Relaxed structures from a DFT study of Ba on Hf's site in HfO2 (P21/c)

They can include metastable forms and reference structures, such as a clean host or a free molecule. Learned potentials proposed many of the starting structures, and made any amorphous part.

A periodic cell (BaHf47O96), relaxed in r2SCAN:
144
Lattice="-4.249 10.3634 -5.2171 -4.249 -10.3634 -5.2171 -6.8419 0 10.4537" pbc="T T T"
O -8.839 -1.467 -7.681
O -6.855 -4.266 -7.062
O -6.523 1.106 -7.009
Hf -10.244 -0.193 -6.759
Hf -8.035 2.46 -6.351
Hf -8.059 -2.802 -6.321
O -6.326 -1.616 -6.082
O -6.371 3.612 -5.925
O -4.513 -8.959 -5.533
O -4.478 -3.924 -5.353
O -4.414 1.228 -5.304
O -9.597 1.266 -5.297
O -4.496 6.358 -5.341
O -9.108 -1.241 -5.096
O -7.254 1.674 -4.495
O -7.274 -3.459 -4.45
O -7.328 6.855 -4.436
Hf -5.66 7.96 -4.154
Hf -5.547 -7.568 -4.132
Hf -5.588 -2.353 -4.145
Hf -10.679 -2.342 -4.136
Hf -5.585 2.817 -4.137
Hf -8.454 -4.962 -3.72
Hf -3.35 -4.932 -3.71
Hf -8.469 0.233 -3.707
Hf -3.36 0.237 -3.685
Hf -8.488 5.376 -3.674
Hf -3.382 5.389 -3.723
O -6.754 -6.07 -3.421
O -6.77 -0.877 -3.416
O -11.853 -0.843 -3.378
O -6.794 4.255 -3.359
O -10.021 -3.842 -2.751
O -4.951 6.45 -2.758
O -4.942 -3.808 -2.749
O -10.053 1.327 -2.682
O -4.934 1.345 -2.728
O -4.998 -8.918 -2.615
O -4.432 -6.413 -2.506
O -9.555 -1.325 -2.494
O -4.469 -1.307 -2.507
O -9.569 3.828 -2.455
O -4.433 3.851 -2.506
O -2.606 0.923 -1.854
O -7.716 -4.3 -1.842
O -2.606 -4.253 -1.839
O -7.72 0.892 -1.824
O -7.718 6.062 -1.806
O -12.901 0.862 -1.675
Hf -6.022 -5.391 -1.536
Hf -11.129 -0.208 -1.492
Hf -6.012 -0.206 -1.528
Hf -6.011 4.959 -1.527
Hf -8.873 -2.791 -1.117
Hf -3.839 -2.799 -1.108
Hf -8.9 2.348 -1.051
Hf -3.778 2.396 -1.092
Hf -8.888 7.558 -1.083
O -7.187 -6.875 -0.774
O -12.336 -1.711 -0.799
O -7.176 -1.722 -0.814
O -2.262 -1.616 -0.796
O -7.205 3.461 -0.786
O -2.084 3.528 -0.81
O -7.191 8.667 -0.784
O -12.356 3.332 -0.628
O -10.423 -3.947 -0.155
O -5.385 -3.941 -0.117
O -5.341 1.268 -0.132
O -10.445 6.413 -0.101
O -5.35 6.45 -0.132
O -10.516 1.25 -0.043
O -4.863 -6.455 0.116
O -9.952 -6.429 0.104
O -9.944 -1.291 0.095
O -4.903 -1.252 0.116
O -4.878 3.931 0.102
O -9.987 3.912 0.17
O -8.14 -8.649 0.82
O -8.134 -3.484 0.794
O -13.324 -3.383 0.826
O -8.149 1.69 0.804
O -3.014 1.714 0.774
O -8.142 6.919 0.821
Hf -11.508 -2.481 1.006
Hf -6.428 -7.583 1.092
Hf -6.422 -2.384 1.094
Hf -6.435 2.794 1.076
Hf -11.461 2.859 1.244
Ba -14.238 0.032 1.328
Hf -9.288 -4.967 1.508
Hf -9.316 0.167 1.548
Hf -4.21 0.222 1.503
Hf -9.295 5.423 1.54
O -7.566 -0.868 1.792
O -2.523 -0.865 1.796
O -12.118 -0.833 1.837
O -7.603 4.306 1.794
O -12.665 4.424 1.767
O -7.646 -6.133 1.889
O -13.295 2.166 2.395
O -5.809 -3.887 2.512
O -10.851 -3.835 2.48
O -5.767 1.333 2.469
O -10.871 6.538 2.504
O -10.771 1.359 2.563
O -10.446 -6.474 2.676
O -5.271 -1.36 2.714
O -5.283 3.842 2.706
O -10.401 3.874 2.76
O -10.077 -1.307 2.911
O -8.573 -4.379 3.44
O -8.501 0.893 3.426
O -3.483 0.872 3.406
O -8.562 6.036 3.426
Hf -12.022 -5.353 3.691
Hf -6.829 -0.217 3.683
Hf -12.009 4.99 3.714
Hf -6.833 4.963 3.663
Hf -6.886 -5.464 3.755
Hf -11.73 -0.3 3.753
Hf -9.87 -7.896 3.965
Hf -4.632 2.372 4.123
Hf -9.798 7.546 4.098
Hf -9.672 -2.843 4.168
Hf -9.712 2.369 4.163
O -7.942 -1.761 4.429
O -8.015 3.474 4.396
O -6.183 1.262 5.071
O -11.083 8.873 5.075
O -10.799 -6.448 5.334
O -5.682 -1.247 5.33
O -10.83 3.878 5.35
O -10.81 -1.301 5.388
O -8.985 -3.444 6.044
O -8.97 1.71 6.023
Hf -7.258 -2.363 6.302
Hf -7.297 2.832 6.258
Hf -5.074 0.209 6.731
O -8.488 -0.885 7.027
O -8.473 4.346 7.001
O -6.626 1.363 7.617
O -6.144 -1.308 7.885
Hf -7.786 -0.239 8.872

A periodic cell (BaHf47O96, charge +2), relaxed in r2SCAN:
144
Lattice="-4.249 10.3634 -5.2171 -4.249 -10.3634 -5.2171 -6.8419 0 10.4537" pbc="T T T"
O -8.812 -1.466 -7.656
O -6.832 -4.292 -7.037
O -6.839 0.885 -6.804
Hf -10.3 -0.359 -6.718
Hf -8.043 -2.836 -6.285
Hf -7.919 2.435 -6.2
O -6.349 -1.691 -6.012
O -6.255 3.492 -5.94
O -9.546 1.257 -5.513
O -4.604 -9.12 -5.294
O -4.483 -3.911 -5.345
O -4.478 6.363 -5.338
O -4.447 1.315 -5.203
O -9.15 -1.272 -5.06
O -7.303 -3.463 -4.388
O -7.313 6.86 -4.413
O -7.309 1.794 -4.285
Hf -5.653 -7.434 -4.23
Hf -10.684 -2.403 -4.085
Hf -5.578 -2.409 -4.11
Hf -5.624 7.956 -4.132
Hf -5.544 2.844 -4.04
O -4.746 -9.223 -3.795
Hf -8.486 -4.967 -3.688
Hf -3.327 -4.995 -3.676
Hf -8.435 0.194 -3.703
Hf -8.467 5.385 -3.678
Hf -3.367 5.375 -3.685
Hf -3.339 0.215 -3.629
O -6.766 -6.01 -3.403
O -6.731 -0.859 -3.424
O -6.736 4.335 -3.385
O -11.879 -0.919 -3.349
O -10.027 1.288 -2.764
O -10.026 -3.869 -2.715
O -4.918 -3.913 -2.729
O -4.928 1.329 -2.669
O -4.93 6.447 -2.734
O -4.489 -6.691 -2.496
O -9.53 -1.36 -2.481
O -4.472 -1.374 -2.468
O -9.505 3.811 -2.493
O -4.417 3.843 -2.482
O -2.624 -4.356 -1.791
O -7.712 -4.349 -1.788
O -7.747 0.804 -1.766
O -2.616 0.86 -1.778
O -7.737 6.045 -1.769
O -12.82 0.842 -1.744
Hf -6.006 -5.437 -1.511
Hf -11.075 -0.235 -1.523
Hf -5.996 -0.231 -1.5
Hf -6.015 4.979 -1.507
Hf -3.837 -2.851 -1.074
Hf -8.817 -2.822 -1.104
Hf -8.861 2.359 -1.095
Hf -3.812 2.364 -1.075
Hf -8.92 7.545 -1.064
O -12.195 3.463 -0.867
O -2.091 3.503 -0.867
O -7.181 -6.923 -0.794
O -7.15 -1.757 -0.811
O -2.219 -1.71 -0.787
O -7.15 3.419 -0.816
O -12.365 -1.67 -0.719
O -7.223 8.637 -0.738
O -10.378 -4.063 -0.17
O -5.391 -3.955 -0.098
O -10.447 1.229 -0.101
O -5.371 1.242 -0.095
O -10.465 6.437 -0.092
O -5.364 6.44 -0.105
O -9.941 -6.505 0.133
O -4.846 -6.438 0.123
O -9.977 -1.34 0.124
O -4.895 -1.267 0.144
O -9.922 3.935 0.12
O -4.87 3.931 0.115
O -8.115 -8.7 0.815
O -8.158 -3.468 0.821
Hf -11.458 -2.739 0.822
O -8.141 1.73 0.813
O -3.09 1.769 0.802
O -13.246 1.984 0.795
O -8.158 6.887 0.833
O -13.337 -3.369 0.854
Hf -6.399 -7.599 1.059
Hf -6.436 -2.383 1.109
Hf -11.51 2.834 1.103
Hf -6.403 2.779 1.084
Ba -13.758 -0.284 1.352
Hf -9.231 -5.052 1.537
Hf -4.214 0.21 1.533
Hf -9.302 0.256 1.506
Hf -9.299 5.38 1.545
O -7.531 -6.077 1.79
O -7.622 -0.87 1.805
O -2.559 -0.93 1.832
O -7.593 4.284 1.802
O -12.676 4.351 1.827
O -11.558 -1.264 2.29
O -5.778 -3.856 2.511
O -10.804 -3.84 2.482
O -5.782 1.308 2.527
O -10.885 6.503 2.506
O -10.944 1.316 2.554
O -10.377 -6.509 2.729
O -5.319 -1.345 2.749
O -5.276 3.803 2.721
O -10.409 9.003 2.679
O -10.374 3.845 2.763
O -10.219 -1.207 2.9
O -8.535 -4.364 3.437
O -8.575 0.892 3.402
O -3.414 0.88 3.383
O -8.545 6.033 3.463
Hf -11.962 -5.375 3.67
Hf -6.778 -5.406 3.703
Hf -6.871 -0.214 3.707
Hf -6.847 4.867 3.66
Hf -11.957 4.955 3.72
Hf -11.995 -0.095 4.018
Hf -9.834 7.519 4.085
Hf -9.658 -7.93 4.175
Hf -9.701 -2.919 4.195
Hf -4.627 2.331 4.156
Hf -9.727 2.385 4.177
O -8.074 -1.719 4.434
O -8.008 3.419 4.439
O -11.029 8.899 5.137
O -6.206 1.228 5.158
O -10.857 -6.402 5.316
O -5.74 -1.264 5.339
O -10.873 -1.243 5.429
O -10.793 3.896 5.384
O -8.999 -3.511 6.038
O -8.97 1.682 6.063
Hf -7.271 -2.389 6.298
Hf -7.266 2.778 6.35
Hf -5.08 0.202 6.795
O -8.423 4.358 6.994
O -8.507 -0.942 7.061
O -6.655 1.319 7.821
Hf -7.794 -0.325 8.902

A periodic cell (BaHf47O96, charge +4), relaxed in r2SCAN:
144
Lattice="-4.249 10.3634 -5.2171 -4.249 -10.3634 -5.2171 -6.8419 0 10.4537" pbc="T T T"
O -9.095 1.402 -7.822
O -8.848 -1.487 -7.693
O -6.533 -0.847 -7.086
O -6.944 -4.357 -6.983
Hf -10.227 -0.194 -6.781
Hf -8.254 -2.916 -6.328
O -6.28 -1.968 -6.265
Hf -8.102 2.472 -6.272
O -6.746 0.416 -6.156
O -6.288 3.431 -6.036
O -4.444 -8.948 -5.458
O -4.551 -3.861 -5.323
O -9.601 1.247 -5.281
O -4.463 6.412 -5.319
O -4.349 1.365 -5.226
O -9.107 -1.287 -5.107
O -7.296 -3.428 -4.44
O -7.283 1.755 -4.416
O -7.301 6.86 -4.43
Hf -5.544 -7.601 -4.114
Hf -10.7 -2.343 -4.115
Hf -5.568 2.826 -4.093
Hf -5.629 8.009 -4.124
Hf -5.58 -2.392 -4.041
Hf -8.441 -4.982 -3.704
Hf -3.493 -4.92 -3.704
Hf -8.461 0.197 -3.72
Hf -8.485 5.392 -3.681
Hf -3.366 5.4 -3.67
Hf -3.289 0.263 -3.593
O -6.728 -0.86 -3.465
O -6.737 -6.059 -3.413
O -6.781 4.286 -3.404
O -11.926 -0.916 -3.284
O -10.02 -3.841 -2.727
O -4.964 -3.812 -2.704
O -10.048 1.305 -2.689
O -4.92 1.334 -2.693
O -4.99 6.432 -2.732
O -4.451 -6.432 -2.48
O -9.552 -1.322 -2.508
O -4.445 -1.33 -2.477
O -9.545 3.819 -2.49
O -4.443 3.837 -2.499
O -2.592 -4.315 -1.859
O -7.725 -4.315 -1.822
O -7.714 0.856 -1.823
O -2.585 0.903 -1.784
O -7.745 6.054 -1.801
O -12.884 0.903 -1.636
Hf -6.052 -5.418 -1.501
Hf -11.127 -0.2 -1.514
Hf -5.982 -0.199 -1.512
Hf -6.049 4.931 -1.531
Hf -8.842 -2.78 -1.128
Hf -3.793 -2.808 -1.056
Hf -8.857 2.354 -1.115
Hf -8.889 7.578 -1.075
Hf -3.786 2.398 -1.048
O -7.196 -6.904 -0.757
O -7.162 -1.718 -0.822
O -2.175 -1.667 -0.789
O -7.181 3.42 -0.798
O -2.077 3.472 -0.79
O -7.208 8.699 -0.751
O -12.279 3.417 -0.687
O -12.409 -1.522 -0.507
O -5.38 -3.956 -0.093
O -10.455 -3.917 -0.131
O -10.495 1.271 -0.078
O -5.356 1.255 -0.089
O -5.428 6.401 -0.095
O -10.464 6.455 -0.09
O -4.862 -6.481 0.105
O -9.949 -6.409 0.099
O -9.961 -1.269 0.079
O -4.892 -1.269 0.138
O -4.879 3.917 0.114
O -9.906 3.981 0.118
O -8.17 -8.679 0.843
O -8.163 -3.462 0.793
O -8.196 1.717 0.829
O -3.016 1.712 0.819
O -8.155 6.929 0.816
O -13.285 -3.336 0.943
Hf -11.402 -2.586 1.01
Hf -6.449 -7.613 1.108
Hf -6.429 -2.392 1.097
Hf -11.303 2.825 1.074
Hf -6.434 2.797 1.101
Ba -13.933 0.201 1.229
Hf -9.251 -5.001 1.521
Hf -9.295 0.172 1.499
Hf -4.235 0.223 1.539
Hf -9.289 5.469 1.554
O -7.648 -0.9 1.829
O -2.553 -0.866 1.811
O -13.293 2.686 1.757
O -12.891 4.119 1.801
O -7.621 4.311 1.823
O -7.615 -6.114 1.872
O -10.848 -3.918 2.516
O -5.806 -3.868 2.51
O -11.014 1.239 2.453
O -5.842 1.323 2.512
O -10.933 6.474 2.519
O -10.601 -1.393 2.64
O -10.424 -6.492 2.683
O -5.343 -1.335 2.747
O -10.447 3.837 2.729
O -5.289 3.835 2.707
O -10.404 9.009 2.722
O -8.555 -4.349 3.427
O -3.48 0.889 3.408
O -8.757 0.791 3.466
O -8.548 6.12 3.452
Hf -6.819 4.983 3.645
Hf -12.062 -5.382 3.709
Hf -6.828 -5.407 3.72
Hf -6.893 -0.225 3.723
Hf -11.983 4.991 3.78
Hf -11.541 -0.07 3.93
Hf -9.826 -7.844 4.01
Hf -4.652 2.355 4.136
Hf -9.731 -2.902 4.151
Hf -9.666 2.482 4.218
Hf -9.797 7.585 4.178
O -8.103 -1.727 4.438
O -8 3.497 4.418
O -6.231 1.265 5.092
O -10.992 8.995 5.211
O -10.846 -6.368 5.307
O -5.784 -1.243 5.346
O -10.811 -1.248 5.402
O -10.832 3.946 5.355
O -9.008 -3.568 6.005
O -8.944 1.748 6.06
Hf -7.31 -2.396 6.317
Hf -7.256 2.834 6.302
Hf -5.115 0.199 6.762
O -8.471 4.348 7.025
O -8.479 -0.899 7.075
O -6.62 1.355 7.674
Hf -7.737 -0.226 8.94

A periodic cell (BaHf47O96, charge -1, atomic moments summing to 0.9 μB), relaxed in r2SCAN:
144
Lattice="-4.249 10.3634 -5.2171 -4.249 -10.3634 -5.2171 -6.8419 0 10.4537" pbc="T T T"
O -8.868 -1.52 -7.646
O -6.87 -4.321 -7.027
Hf -10.235 -0.21 -6.753
O -6.757 0.862 -6.721
Hf -8.053 -2.837 -6.291
Hf -8.031 2.336 -6.291
O -6.309 -1.749 -6.041
O -6.308 3.462 -6.014
O -4.563 -9.027 -5.476
O -4.485 -3.914 -5.334
O -9.606 1.233 -5.27
O -4.502 6.357 -5.34
O -4.425 1.287 -5.249
O -9.106 -1.26 -5.076
O -7.298 -3.469 -4.386
O -7.339 6.886 -4.415
O -7.342 1.793 -4.307
Hf -5.511 -7.622 -4.129
Hf -10.674 -2.365 -4.127
Hf -5.59 -2.381 -4.118
Hf -5.592 2.815 -4.108
Hf -5.65 7.956 -4.146
Hf -8.438 -4.997 -3.688
Hf -3.353 -4.97 -3.688
Hf -8.472 0.22 -3.677
Hf -3.343 0.243 -3.657
Hf -8.486 5.383 -3.696
Hf -3.381 5.371 -3.698
O -6.722 -6.084 -3.416
O -11.853 -0.871 -3.377
O -6.747 -0.847 -3.431
O -6.748 4.335 -3.415
O -4.948 6.428 -2.751
O -10.007 -3.854 -2.731
O -4.935 -3.852 -2.731
O -10.052 1.329 -2.678
O -4.946 1.339 -2.7
O -5.007 -8.968 -2.604
O -4.377 -6.504 -2.507
O -9.548 -1.341 -2.483
O -4.472 -1.334 -2.483
O -9.527 3.837 -2.496
O -4.437 3.833 -2.493
O -7.712 -4.356 -1.793
O -2.624 -4.304 -1.795
O -7.75 0.834 -1.759
O -2.633 0.886 -1.807
O -7.736 6.048 -1.79
O -12.851 0.85 -1.738
Hf -5.985 -5.437 -1.533
Hf -11.116 -0.219 -1.502
Hf -6.005 -0.205 -1.517
Hf -6.014 4.968 -1.527
Hf -8.852 -2.814 -1.11
Hf -3.832 -2.809 -1.092
Hf -8.899 2.367 -1.069
Hf -3.781 2.388 -1.064
Hf -8.884 7.577 -1.073
O -7.161 -6.933 -0.804
O -7.158 -1.753 -0.836
O -12.373 -1.682 -0.754
O -2.236 -1.652 -0.801
O -7.171 3.432 -0.82
O -2.086 3.487 -0.811
O -7.191 8.656 -0.775
O -10.425 -3.981 -0.146
O -5.389 -3.946 -0.111
O -10.479 1.245 -0.074
O -5.357 1.259 -0.105
O -5.358 6.429 -0.116
O -10.457 6.459 -0.099
O -9.95 -6.446 0.122
O -4.862 -6.449 0.108
O -9.963 -1.307 0.103
O -4.908 -1.251 0.13
O -4.874 3.923 0.116
O -9.928 3.958 0.115
O -8.147 -8.632 0.837
O -13.337 -3.391 0.842
O -8.169 -3.444 0.813
O -8.169 1.731 0.822
O -3.038 1.724 0.814
O -13.267 2.072 0.806
O -8.147 6.913 0.824
Hf -11.508 -2.578 0.937
Hf -6.418 -7.573 1.092
Hf -6.446 -2.366 1.094
Hf -6.438 2.792 1.08
Hf -11.525 2.871 1.09
Ba -14.153 -0.034 1.425
Hf -9.28 -4.993 1.539
Hf -9.368 0.234 1.541
Hf -4.217 0.217 1.525
Hf -9.316 5.413 1.543
O -7.561 -6.017 1.773
O -2.529 -0.869 1.797
O -7.611 -0.842 1.784
O -7.597 4.317 1.792
O -12.655 4.434 1.786
O -11.963 -0.944 1.987
O -10.855 -3.804 2.501
O -5.779 -3.835 2.494
O -5.789 1.336 2.49
O -10.888 6.546 2.505
O -10.879 1.411 2.562
O -10.401 -6.485 2.731
O -5.31 -1.336 2.728
O -5.287 3.828 2.719
O -10.382 3.904 2.758
O -10.137 -1.212 2.937
O -8.56 -4.321 3.43
O -3.502 0.837 3.434
O -8.553 0.915 3.414
O -8.556 6.056 3.438
Hf -11.998 -5.399 3.716
Hf -6.815 -5.378 3.695
Hf -6.866 -0.198 3.684
Hf -6.85 4.935 3.665
Hf -12.003 4.954 3.713
Hf -11.924 -0.177 3.907
Hf -9.737 -7.939 4.15
Hf -4.632 2.36 4.139
Hf -9.835 7.544 4.096
Hf -9.722 -2.855 4.191
Hf -9.742 2.407 4.155
O -7.953 -6.886 4.328
O -8.026 -1.716 4.425
O -8.015 3.464 4.416
O -6.199 1.261 5.094
O -11.064 8.883 5.111
O -10.856 -6.396 5.328
O -5.721 -1.239 5.328
O -10.856 -1.254 5.424
O -10.831 3.897 5.365
O -8.977 1.724 6.045
O -9.011 -3.439 6.052
Hf -7.279 -2.351 6.307
Hf -7.275 2.811 6.314
Hf -5.077 0.221 6.755
O -8.482 -0.866 7.035
O -8.451 4.346 7.014
O -6.622 1.343 7.676
O -6.145 -1.318 7.897
Hf -7.762 -0.216 8.914

A periodic cell (BaHf47O96, charge +2), relaxed in r2SCAN:
144
Lattice="-4.249 10.3634 -5.2171 -4.249 -10.3634 -5.2171 -6.8419 0 10.4537" pbc="T T T"
O -8.819 -1.497 -7.684
O -6.886 -4.295 -7.039
Hf -10.222 -0.203 -6.772
O -6.751 0.934 -6.819
Hf -8.078 -2.828 -6.285
Hf -8.07 2.34 -6.288
O -6.356 -1.68 -6.026
O -6.354 3.485 -5.948
O -4.516 -3.846 -5.356
O -4.512 6.349 -5.355
O -9.609 1.226 -5.25
O -4.44 1.308 -5.2
O -9.111 -1.263 -5.083
O -7.292 -3.478 -4.402
O -7.335 6.848 -4.432
O -7.32 1.736 -4.328
Hf -5.504 -7.558 -4.065
Hf -10.674 -2.365 -4.134
Hf -5.596 -2.386 -4.108
Hf -5.613 2.817 -4.079
Hf -5.659 7.946 -4.138
Hf -8.443 -4.991 -3.702
Hf -3.379 -4.985 -3.698
Hf -8.469 0.197 -3.671
Hf -8.49 5.369 -3.684
Hf -3.417 5.356 -3.694
Hf -3.348 0.23 -3.627
O -6.734 -6.094 -3.393
O -6.74 -0.855 -3.41
O -6.775 4.305 -3.376
O -11.888 -0.895 -3.338
O -10.005 -3.872 -2.748
O -4.929 -3.868 -2.737
O -10.053 1.305 -2.662
O -4.901 1.324 -2.664
O -4.97 6.432 -2.748
O -5.048 -8.969 -2.585
O -4.404 -6.49 -2.489
O -9.557 -1.349 -2.486
O -4.461 -1.344 -2.467
O -9.55 3.817 -2.464
O -4.436 3.834 -2.49
O -7.707 -4.348 -1.812
O -2.594 -4.305 -1.843
O -7.737 0.827 -1.753
O -2.536 0.897 -1.796
O -7.743 6.045 -1.789
O -12.856 0.889 -1.708
Hf -6.008 -5.439 -1.505
Hf -11.12 -0.222 -1.51
Hf -5.985 -0.215 -1.5
Hf -6.018 4.966 -1.518
Hf -8.821 -2.813 -1.133
Hf -3.839 -2.843 -1.095
Hf -8.866 2.35 -1.09
Hf -8.874 7.574 -1.088
Hf -3.752 2.383 -1.047
O -7.19 -6.922 -0.763
O -7.156 -1.749 -0.822
O -2.227 -1.693 -0.805
O -7.171 3.425 -0.811
O -2.059 3.474 -0.805
O -7.198 8.662 -0.767
O -12.43 -1.628 -0.686
O -12.261 3.417 -0.685
O -10.392 -4.029 -0.194
O -5.395 -3.952 -0.107
O -5.335 1.256 -0.087
O -10.451 6.437 -0.108
O -5.366 6.429 -0.114
O -10.516 1.252 -0.048
O -9.965 -6.471 0.101
O -4.886 -6.465 0.135
O -9.989 -1.329 0.104
O -4.899 -1.268 0.135
O -4.86 3.915 0.11
O -9.929 3.949 0.153
O -8.162 -8.671 0.841
O -8.153 -3.48 0.793
O -13.366 -3.387 0.845
Hf -11.495 -2.726 0.803
O -8.173 1.735 0.814
O -2.984 1.694 0.805
O -14.298 1.976 0.751
O -8.149 6.925 0.818
Hf -6.423 -7.612 1.102
Hf -6.434 -2.389 1.097
Hf -6.407 2.779 1.074
Hf -11.362 2.909 1.156
Ba -13.885 -0.3 1.438
Hf -9.253 -5.014 1.512
Hf -9.314 0.244 1.501
Hf -4.204 0.211 1.528
Hf -9.268 5.445 1.549
O -7.646 -0.883 1.787
O -2.543 -0.908 1.811
O -12.778 4.15 1.849
O -7.596 4.298 1.787
O -7.62 -6.128 1.875
O -11.604 -1.204 2.227
O -5.81 -3.884 2.503
O -10.814 -3.805 2.459
O -5.811 1.31 2.495
O -10.971 1.365 2.543
O -10.899 6.49 2.488
O -10.428 -6.463 2.663
O -5.336 -1.358 2.723
O -5.28 3.8 2.703
O -10.37 3.873 2.739
O -10.409 8.995 2.659
O -10.287 -1.175 2.896
O -8.565 -4.367 3.427
O -3.507 0.831 3.427
O -8.605 0.885 3.386
O -8.53 6.077 3.442
Hf -6.829 4.893 3.63
Hf -12.036 -5.368 3.697
Hf -6.828 -5.406 3.714
Hf -6.876 -0.213 3.68
Hf -12.037 4.911 3.727
Hf -9.734 -7.848 3.967
Hf -11.983 -0.106 4.022
Hf -4.637 2.335 4.141
Hf -9.868 7.507 4.087
Hf -9.729 -2.91 4.192
Hf -9.738 2.385 4.179
O -8.097 -1.707 4.422
O -8.038 3.455 4.408
O -11.163 -8.953 5.109
O -6.221 1.241 5.1
O -11.054 8.909 5.123
O -10.892 -6.281 5.25
O -5.755 -1.254 5.317
O -10.858 -1.239 5.442
O -10.846 3.884 5.353
O -8.968 -3.559 5.994
O -8.968 1.675 6.022
Hf -7.273 -2.409 6.266
Hf -7.3 2.806 6.288
Hf -5.093 0.197 6.746
O -8.481 4.338 7.002
O -8.515 -0.965 7.062
O -6.643 1.338 7.699
Hf -7.786 -0.347 8.848

A periodic cell (BaHf47O96, charge +4), relaxed in r2SCAN:
144
Lattice="-4.249 10.3634 -5.2171 -4.249 -10.3634 -5.2171 -6.8419 0 10.4537" pbc="T T T"
O -8.004 -1.944 -8.888
O -8.626 -1.409 -7.635
O -6.842 -4.284 -7.075
Hf -10.282 -0.138 -6.735
O -6.827 0.812 -6.736
Hf -8.05 2.358 -6.305
Hf -8.017 -2.893 -6.214
O -6.331 -1.755 -5.953
O -6.349 3.502 -5.988
O -4.532 -3.939 -5.313
O -9.628 1.243 -5.27
O -4.496 6.454 -5.332
O -4.476 1.316 -5.217
O -9.111 -1.268 -5.135
O -7.333 6.788 -4.48
O -7.277 -3.529 -4.382
O -7.352 1.768 -4.324
Hf -5.575 -7.624 -4.103
Hf -10.678 -2.38 -4.135
Hf -5.609 -2.376 -4.074
Hf -5.639 2.822 -4.073
Hf -5.766 7.87 -4.011
Hf -8.472 -5.022 -3.67
Hf -3.522 -4.951 -3.694
Hf -8.478 0.199 -3.686
Hf -3.392 0.243 -3.656
Hf -8.536 5.334 -3.68
Hf -3.42 5.362 -3.665
O -6.767 -6.132 -3.369
O -6.736 -0.858 -3.399
O -6.792 4.319 -3.376
O -11.953 -0.979 -3.253
O -10.024 -3.874 -2.731
O -4.95 -3.829 -2.683
O -10.079 1.273 -2.667
O -4.968 1.332 -2.672
O -4.995 6.422 -2.655
O -4.993 -8.975 -2.632
O -4.442 -6.464 -2.479
O -9.562 -1.356 -2.507
O -9.566 3.799 -2.482
O -4.475 3.838 -2.473
O -4.413 -1.33 -2.423
O -2.571 -4.259 -1.876
O -7.723 -4.351 -1.801
O -7.753 0.806 -1.764
O -2.638 0.949 -1.849
O -7.748 6.077 -1.81
O -12.886 0.891 -1.634
Hf -6.048 -5.468 -1.485
Hf -11.144 -0.247 -1.496
Hf -6 -0.219 -1.488
Hf -6.052 4.961 -1.491
Hf -8.834 -2.816 -1.129
Hf -3.82 -2.841 -1.082
Hf -8.87 2.334 -1.11
Hf -8.904 7.562 -1.064
Hf -3.84 2.401 -1.043
O -7.15 -1.75 -0.798
O -7.186 3.4 -0.813
O -2.127 3.49 -0.761
O -7.238 -6.924 -0.731
O -12.285 3.395 -0.69
O -7.228 8.707 -0.729
O -1.81 -1.638 -0.629
O -12.537 -1.579 -0.542
O -10.392 -4.014 -0.187
O -5.363 -3.94 -0.126
O -5.376 1.232 -0.072
O -10.48 6.435 -0.102
O -5.358 6.411 -0.072
O -10.526 1.233 -0.046
O -10.002 -6.47 0.112
O -4.912 -6.474 0.128
O -10.025 -1.336 0.09
O -9.916 3.945 0.102
O -4.9 3.894 0.139
O -4.843 -1.291 0.159
O -8.152 -3.489 0.801
O -3.024 1.641 0.788
O -8.211 1.722 0.816
O -8.131 6.882 0.776
O -8.175 -8.721 0.857
Hf -11.511 -2.732 0.855
Hf -6.451 -7.625 1.112
Hf -6.442 -2.403 1.109
Hf -11.296 2.805 1.116
Hf -6.452 2.762 1.096
Ba -13.824 0.26 1.268
Hf -9.266 -5.009 1.518
Hf -9.313 0.204 1.516
Hf -9.296 5.429 1.483
Hf -4.245 0.199 1.557
O -13.288 2.74 1.722
O -7.661 -0.915 1.82
O -12.872 4.168 1.793
O -7.628 4.278 1.791
O -7.641 -6.134 1.876
O -2.549 -0.938 1.909
O -11.728 -1.202 2.236
O -5.824 -3.892 2.499
O -10.846 -3.838 2.487
O -10.94 1.311 2.547
O -5.822 1.295 2.509
O -10.907 6.473 2.491
O -10.453 -6.481 2.685
O -5.316 3.794 2.725
O -10.453 3.874 2.73
O -5.355 -1.351 2.773
O -10.379 -1.22 2.867
O -10.476 9.038 2.926
O -8.507 6.125 3.317
O -8.59 -4.374 3.437
O -8.611 0.873 3.394
O -3.496 0.874 3.433
Hf -6.841 4.903 3.634
Hf -12.056 -5.43 3.707
Hf -6.862 -5.432 3.722
Hf -6.911 -0.23 3.727
Hf -12.01 4.967 3.791
Hf -9.825 -7.842 4.008
Hf -12.023 -0.152 4.042
Hf -9.772 7.413 4.073
Hf -9.75 -2.931 4.207
Hf -4.684 2.337 4.169
Hf -9.769 2.371 4.164
O -8.093 3.493 4.406
O -8.129 -1.731 4.454
O -11.276 -9.033 4.992
O -6.243 1.229 5.101
O -10.867 -6.433 5.309
O -5.805 -1.28 5.438
O -10.88 3.935 5.361
O -10.87 -1.269 5.459
O -8.944 6.637 5.856
O -9.007 -3.586 6.022
O -8.995 1.666 5.988
Hf -7.354 -2.395 6.344
Hf -7.339 2.814 6.265
Hf -5.105 0.183 6.799
O -8.525 -0.89 7.062
O -8.547 4.239 7.08
O -6.636 1.369 7.662
Hf -7.821 -0.086 8.844
